Relaxed structures: BiAsS3

Films of BiAsS3 with (001) faces were cut to different thicknesses. Each has the bulk's composition, and bare surfaces. Indices refer to the conventional cell of the ordered crystal (Pnma). The in-plane lattice was held at the bulk's, and all atoms relaxed.

BiAsS3 (Pnma), relaxed in HSE06:
{"group": "Pnma", "cell": {"a": 10.206, "b": 3.763, "c": 13.259}, "sites": [["As", "4c", 0.1657, 0.25, 0.4299], ["Bi", "4c", 0.0132, 0.25, 0.8676], ["S", "4c", 0.0393, 0.75, 0.3732], ["S", "4c", 0.1489, 0.25, 0.0325], ["S", "4c", 0.1928, 0.75, 0.7977]]}

BiAsS3 (Pnma), relaxed in r2SCAN:
{"group": "Pnma", "cell": {"a": 9.844, "b": 3.789, "c": 13.274}, "sites": [["As", "4c", 0.1602, 0.25, 0.4283], ["Bi", "4c", 0.0081, 0.25, 0.8648], ["S", "4c", 0.0268, 0.75, 0.3724], ["S", "4c", 0.1551, 0.25, 0.0302], ["S", "4c", 0.1943, 0.75, 0.7936]]}

BiAsS3 (Pnma), relaxed in r2SCAN+rVV10 (doubtful: it relaxed to a cell whose proportions differ from the given one's by over 8%):
{"group": "Pnma", "cell": {"a": 9.402, "b": 3.781, "c": 13.2}, "sites": [["As", "4c", 0.1549, 0.25, 0.4304], ["Bi", "4c", 0.0039, 0.25, 0.861], ["S", "4c", 0.0138, 0.75, 0.3736], ["S", "4c", 0.1613, 0.25, 0.0269], ["S", "4c", 0.1972, 0.75, 0.7901]]}

The (001) surface of BiAsS3 (Pnma), 6.5 Å film, relaxed in HSE06:
10
Lattice="10.2095 0 0 0 3.7632 0 0 0 18.5085" pbc="T T F"
S 3.454 0.941 6.034
Bi 4.581 2.822 7.334
S 9.866 2.822 7.886
As 1.31 0.941 8.6
S 7.223 0.941 9.137
S 2.987 2.822 9.371
As 8.899 2.822 9.909
S 0.344 0.941 10.623
Bi 5.628 0.941 11.175
S 6.756 2.822 12.474

The (001) surface of BiAsS3 (Pnma), 6.5 Å film, relaxed in PBEsol:
10
Lattice="9.2135 0 0 0 3.7732 0 0 0 18.5085" pbc="T T F"
S 2.771 0.943 6.384
Bi 4.293 2.83 7.393
S 9.138 2.83 7.77
As 1.302 0.943 8.634
S 6.228 0.943 8.886
S 2.985 2.83 9.623
As 7.911 2.83 9.875
S 0.075 0.943 10.739
Bi 4.92 0.943 11.116
S 6.442 2.83 12.124

The (001) surface of BiAsS3 (Pnma), 6.5 Å film, relaxed in r2SCAN:
10
Lattice="9.8375 0 0 0 3.7892 0 0 0 18.5085" pbc="T T F"
S 3.268 0.947 6.085
Bi 4.517 2.842 7.297
S 9.545 2.842 7.849
As 1.317 0.947 8.639
S 6.821 0.947 9.068
S 3.017 2.842 9.44
As 8.521 2.842 9.869
S 0.292 0.947 10.659
Bi 5.32 0.947 11.211
S 6.569 2.842 12.423

The (001) surface of BiAsS3 (Pnma), 6.5 Å film, relaxed in r2SCAN+rVV10:
10
Lattice="9.4004 0 0 0 3.7807 0 0 0 18.5085" pbc="T T F"
S 3.068 0.945 6.132
Bi 4.414 2.836 7.263
S 9.123 2.836 7.833
As 1.295 0.945 8.625
S 6.419 0.945 9.061
S 2.981 2.836 9.447
As 8.105 2.836 9.883
S 0.277 0.945 10.676
Bi 4.986 0.945 11.246
S 6.332 2.836 12.377

The (001) surface of BiAsS3 (Pnma), 13.0 Å film, relaxed in HSE06:
20
Lattice="10.2095 0 0 0 3.7632 0 0 0 25.002" pbc="T T F"
S 3.139 0.941 6.539
S 0.355 2.822 7.427
Bi 4.888 2.822 7.536
As 1.579 0.941 8.224
S 6.631 0.941 8.788
S 3.605 2.822 9.701
As 8.549 2.822 10.076
S 9.846 0.941 10.818
Bi 5.307 0.941 11.006
S 7.149 2.822 11.881
S 2.044 2.822 13.121
Bi 0.202 0.941 13.996
S 4.742 0.941 14.184
As 3.444 2.822 14.926
S 8.709 2.822 15.301
S 1.526 0.941 16.214
As 6.684 0.941 16.778
Bi 9.993 2.822 17.466
S 5.46 2.822 17.574
S 8.243 0.941 18.463

The (001) surface of BiAsS3 (Pnma), 13.0 Å film, relaxed in PBEsol:
20
Lattice="9.2135 0 0 0 3.7732 0 0 0 25.002" pbc="T T F"
S 2.786 0.943 6.499
Bi 4.416 2.83 7.513
S 0.045 2.83 7.664
As 1.351 0.943 8.474
S 6.14 0.943 8.942
S 3.06 2.83 9.683
As 7.815 2.83 9.935
S 9.169 0.943 10.761
Bi 4.764 0.943 11.223
S 6.522 2.83 12.034
S 1.916 2.83 12.968
Bi 0.157 0.943 13.779
S 4.562 0.943 14.241
As 3.208 2.83 15.067
S 7.666 2.83 15.319
S 1.533 0.943 16.06
As 5.958 0.943 16.528
S 4.652 2.83 17.338
Bi 9.023 2.83 17.489
S 7.393 0.943 18.503

The (001) surface of BiAsS3 (Pnma), 13.0 Å film, relaxed in r2SCAN:
20
Lattice="9.8375 0 0 0 3.7892 0 0 0 25.002" pbc="T T F"
S 3.039 0.947 6.456
S 0.213 2.842 7.364
Bi 4.758 2.842 7.519
As 1.458 0.947 8.141
S 6.455 0.947 8.832
S 3.399 2.842 9.665
As 8.292 2.842 10.094
S 9.618 0.947 10.828
Bi 5.054 0.947 11.056
S 6.902 2.842 11.939
S 1.984 2.842 13.063
Bi 0.136 0.947 13.946
S 4.699 0.947 14.174
As 3.373 2.842 14.908
S 8.317 2.842 15.337
S 1.536 0.947 16.17
As 6.376 0.947 16.861
Bi 9.677 2.842 17.483
S 5.132 2.842 17.638
S 7.958 0.947 18.546

The (001) surface of BiAsS3 (Pnma), 13.0 Å film, relaxed in r2SCAN+rVV10:
20
Lattice="9.4004 0 0 0 3.7807 0 0 0 25.002" pbc="T T F"
S 2.905 0.945 6.421
S 0.077 2.836 7.381
Bi 4.586 2.836 7.517
As 1.344 0.945 8.145
S 6.223 0.945 8.902
S 3.171 2.836 9.636
As 7.978 2.836 10.086
S 9.321 0.945 10.821
Bi 4.776 0.945 11.116
S 6.621 2.836 11.984
S 1.921 2.836 13.018
Bi 0.076 0.945 13.886
S 4.621 0.945 14.181
As 3.278 2.836 14.916
S 7.871 2.836 15.366
S 1.522 0.945 16.1
As 6.044 0.945 16.857
Bi 9.287 2.836 17.485
S 4.777 2.836 17.621
S 7.606 0.945 18.581

The (001) surface of BiAsS3 (Pnma), 19.5 Å film, relaxed in HSE06:
30
Lattice="10.2095 0 0 0 3.7632 0 0 0 31.4955" pbc="T T F"
S 3.124 0.941 6.465
S 0.344 2.822 7.364
Bi 4.88 2.822 7.456
As 1.572 0.941 8.156
S 6.626 0.941 8.702
S 3.597 2.822 9.622
As 8.551 2.822 10.013
S 9.84 0.941 10.769
Bi 5.304 0.941 10.919
S 7.137 2.822 11.809
S 1.97 2.822 13.068
Bi 0.133 0.941 13.985
S 4.703 0.941 14.087
As 3.409 2.822 14.83
S 8.697 2.822 15.321
S 1.513 0.941 16.174
As 6.801 0.941 16.666
S 5.507 2.822 17.409
Bi 10.077 2.822 17.51
S 8.24 0.941 18.427
S 3.072 0.941 19.686
Bi 4.906 2.822 20.577
S 0.37 2.822 20.727
As 1.658 0.941 21.483
S 6.613 0.941 21.874
S 3.583 2.822 22.793
As 8.637 2.822 23.34
Bi 5.329 0.941 24.04
S 9.866 0.941 24.132
S 7.085 2.822 25.031

The (001) surface of BiAsS3 (Pnma), 19.5 Å film, relaxed in PBEsol:
30
Lattice="9.2135 0 0 0 3.7732 0 0 0 31.4955" pbc="T T F"
S 2.84 0.943 6.503
Bi 4.466 2.83 7.514
S 0.098 2.83 7.68
As 1.407 0.943 8.496
S 6.219 0.943 8.916
S 3.108 2.83 9.689
As 7.886 2.83 9.916
S 0.017 0.943 10.76
Bi 4.845 0.943 11.207
S 6.588 2.83 12.041
S 1.828 2.83 12.992
Bi 0.044 0.943 13.842
S 4.506 0.943 14.173
As 3.152 2.83 14.962
S 7.724 2.83 15.435
S 1.49 0.943 16.061
As 6.062 0.943 16.534
S 4.707 2.83 17.323
Bi 9.169 2.83 17.653
S 7.386 0.943 18.504
S 2.626 0.943 19.454
Bi 4.368 2.83 20.289
S 9.197 2.83 20.736
As 1.328 0.943 21.579
S 6.105 0.943 21.806
S 2.994 2.83 22.579
As 7.806 2.83 23
S 9.116 0.943 23.816
Bi 4.747 0.943 23.981
S 6.374 2.83 24.993

The (001) surface of BiAsS3 (Pnma), 19.5 Å film, relaxed in r2SCAN:
30
Lattice="9.8375 0 0 0 3.7892 0 0 0 31.4955" pbc="T T F"
S 3.029 0.947 6.381
S 0.204 2.842 7.294
Bi 4.753 2.842 7.439
As 1.45 0.947 8.069
S 6.455 0.947 8.744
S 3.392 2.842 9.586
As 8.296 2.842 10.036
S 9.612 0.947 10.782
Bi 5.055 0.947 10.962
S 6.892 2.842 11.867
S 1.914 2.842 13.009
Bi 0.077 0.947 13.94
S 4.655 0.947 14.077
As 3.334 2.842 14.811
S 8.318 2.842 15.355
S 1.52 0.947 16.14
As 6.503 0.947 16.684
S 5.182 2.842 17.419
Bi 9.761 2.842 17.556
S 7.923 0.947 18.486
S 2.946 0.947 19.629
Bi 4.783 2.842 20.533
S 0.226 2.842 20.714
As 1.542 0.947 21.459
S 6.445 0.947 21.91
S 3.383 2.842 22.751
As 8.388 2.842 23.427
Bi 5.085 0.947 24.057
S 9.634 0.947 24.201
S 6.808 2.842 25.114

The (001) surface of BiAsS3 (Pnma), 19.5 Å film, relaxed in r2SCAN+rVV10:
30
Lattice="9.4004 0 0 0 3.7807 0 0 0 31.4955" pbc="T T F"
S 2.897 0.945 6.369
S 0.073 2.836 7.335
Bi 4.583 2.836 7.456
As 1.34 0.945 8.098
S 6.228 0.945 8.834
S 3.168 2.836 9.576
As 7.983 2.836 10.044
S 9.316 0.945 10.79
Bi 4.782 0.945 11.041
S 6.613 2.836 11.933
S 1.855 2.836 12.979
Bi 0.032 0.945 13.894
S 4.57 0.945 14.101
As 3.234 2.836 14.845
S 7.894 2.836 15.402
S 1.507 0.945 16.094
As 6.167 0.945 16.65
S 4.831 2.836 17.395
Bi 9.368 2.836 17.601
S 7.545 0.945 18.516
S 2.787 0.945 19.562
Bi 4.618 2.836 20.455
S 0.085 2.836 20.706
As 1.417 0.945 21.452
S 6.232 0.945 21.919
S 3.172 2.836 22.661
As 8.061 2.836 23.398
Bi 4.817 0.945 24.04
S 9.327 0.945 24.161
S 6.503 2.836 25.127
